Relaxed structures: Ag3Pd5

The Pd and Ag atoms of Ag3Pd5 were arranged in different patterns on the sites that they share. All patterns used one cell of 8 atoms, and the atoms and the lattice relaxed.

Ag3Pd5 (Imm2), relaxed in LDA (our DFT code):
{"group": "Imm2", "cell": {"a": 2.727, "b": 18.101, "c": 4.799}, "sites": [["Ag", "2a", 0, 0, 0.6739], ["Ag", "4d", 0, 0.125, 0.9999], ["Pd", "2b", 0, 0.5, 0.6796], ["Pd", "4d", 0, 0.2493, 0.3238], ["Pd", "4d", 0, 0.3732, 0.9995]]}

Ag3Pd5 (C2/m), C2/m order with 54% unlike pairs, relaxed in r2SCAN (our DFT code):
{"group": "C2/m", "cell": {"a": 19.085, "b": 2.784, "c": 4.891, "beta": 104.35}, "sites": [["Ag", "2d", 0, 0.5, 0.5], ["Ag", "4i", 0.1258, 0.5, 0.2975], ["Pd", "2a", 0, 0, 0], ["Pd", "4i", 0.1258, 0, 0.8005], ["Pd", "4i", 0.2487, 0.5, 0.7515]]}

Ag3Pd5 (C2/m), C2/m order with 54% unlike pairs, relaxed in PBEsol (VASP):
{"group": "C2/m", "cell": {"a": 18.893, "b": 2.755, "c": 4.845, "beta": 104.36}, "sites": [["Ag", "2d", 0, 0.5, 0.5], ["Ag", "4i", 0.1256, 0.5, 0.2983], ["Pd", "2a", 0, 0, 0], ["Pd", "4i", 0.126, 0, 0.8014], ["Pd", "4i", 0.2487, 0.5, 0.7514]]}

Ag3Pd5 (Cm), relaxed in r2SCAN (our DFT code):
{"group": "Cm", "cell": {"a": 19.075, "b": 2.79, "c": 4.887, "beta": 104.62}, "sites": [["Ag", "2a", 0.1236, 0.5, 0.2919], ["Ag", "2a", 0.247, 0.5, 0.7455], ["Ag", "2a", 0.3742, 0, 0.7043], ["Pd", "2a", 0.1205, 0, 0.7922], ["Pd", "2a", 0.2497, 0, 0.242], ["Pd", "2a", 0.3738, 0.5, 0.206], ["Pd", "2a", 0.498, 0.5, 0.0004], ["Pd", "2a", 0.4983, 0, 0.4977]]}

Ag3Pd5 (Cm), relaxed in PBEsol (VASP):
{"group": "Cm", "cell": {"a": 18.88, "b": 2.76, "c": 4.845, "beta": 104.66}, "sites": [["Ag", "2a", 0.126, 0.5, 0.2962], ["Ag", "2a", 0.253, 0, 0.2561], ["Ag", "2a", 0.3764, 0, 0.7067], ["Pd", "2a", 0.0017, 0.5, 0.5016], ["Pd", "2a", 0.002, 0, 0.9991], ["Pd", "2a", 0.1261, 0, 0.794], ["Pd", "2a", 0.2503, 0.5, 0.7599], ["Pd", "2a", 0.3795, 0.5, 0.2065]]}

Ag3Pd5 (C2/m), C2/m order with 46% unlike pairs, relaxed in r2SCAN (our DFT code):
{"group": "C2/m", "cell": {"a": 19.046, "b": 2.792, "c": 4.883, "beta": 104.38}, "sites": [["Ag", "2a", 0, 0, 0], ["Ag", "4i", 0.127, 0.5, 0.9594], ["Pd", "2d", 0, 0.5, 0.5], ["Pd", "4i", 0.124, 0, 0.459], ["Pd", "4i", 0.2491, 0.5, 0.7437]]}

Ag3Pd5 (C2/m), C2/m order with 46% unlike pairs, relaxed in PBEsol (VASP):
{"group": "C2/m", "cell": {"a": 18.839, "b": 2.762, "c": 4.841, "beta": 104.28}, "sites": [["Ag", "2d", 0, 0.5, 0.5], ["Ag", "4i", 0.1267, 0, 0.4594], ["Pd", "2a", 0, 0, 0], ["Pd", "4i", 0.1242, 0.5, 0.9596], ["Pd", "4i", 0.2491, 0, 0.244]]}

Ag3Pd5 (C2/m), C2/m order with 46% unlike pairs, relaxed in LDA (our DFT code):
{"group": "C2/m", "cell": {"a": 18.646, "b": 2.731, "c": 4.794, "beta": 104.23}, "sites": [["Ag", "2a", 0, 0, 0], ["Ag", "4i", 0.1266, 0.5, 0.9589], ["Pd", "2d", 0, 0.5, 0.5], ["Pd", "4i", 0.1242, 0, 0.4592], ["Pd", "4i", 0.2492, 0.5, 0.7445]]}
